Relaxed structures: CdZnS2

Biaxial strain was applied to CdZnS2 in the (11-20) plane. Positive strain is tensile. Indices refer to the conventional cell of the ordered crystal (P3m1). The atoms and the rest of the lattice relaxed, so that the only stress is the imposed one.

CdZnS2 (P3m1), -1% biaxial strain in the (11-20) plane, relaxed in PBEsol (VASP):
{"group": "Cm", "cell": {"a": 6.752, "b": 3.979, "c": 6.467, "beta": 90.0}, "sites": [["Cd", "2a", 0.1666, 0.5, 0.0068], ["S", "2a", 0.0036, 0, 0.855], ["S", "2a", 0.1638, 0.5, 0.3937], ["Zn", "2a", 0.4994, 0.5, 0.4985]]}

CdZnS2 (P3m1), -2% biaxial strain in the (11-20) plane, relaxed in PBEsol (VASP):
{"group": "Cm", "cell": {"a": 6.683, "b": 4.025, "c": 6.401, "beta": 90.0}, "sites": [["Cd", "2a", 0.1676, 0.5, 0.0058], ["S", "2a", 0.0085, 0, 0.856], ["S", "2a", 0.1597, 0.5, 0.3949], ["Zn", "2a", 0.4975, 0.5, 0.4973]]}

CdZnS2 (P3m1), -3% biaxial strain in the (11-20) plane, relaxed in PBEsol (VASP):
{"group": "Cm", "cell": {"a": 6.615, "b": 4.074, "c": 6.336, "beta": 90.0}, "sites": [["Cd", "2a", 0.1694, 0.5, 0.0047], ["S", "2a", 0.0145, 0, 0.857], ["S", "2a", 0.1545, 0.5, 0.3962], ["Zn", "2a", 0.4949, 0.5, 0.4961]]}

CdZnS2 (P3m1), -3% biaxial strain in the (11-20) plane, other dimensions held, relaxed in PBEsol (VASP):
{"group": "Cm", "cell": {"a": 6.615, "b": 3.937, "c": 6.336, "beta": 90.0}, "sites": [["Cd", "2a", 0.1682, 0.5, 0.0079], ["S", "2a", 0.0071, 0, 0.8544], ["S", "2a", 0.1605, 0.5, 0.3954], ["Zn", "2a", 0.4975, 0.5, 0.4962]]}
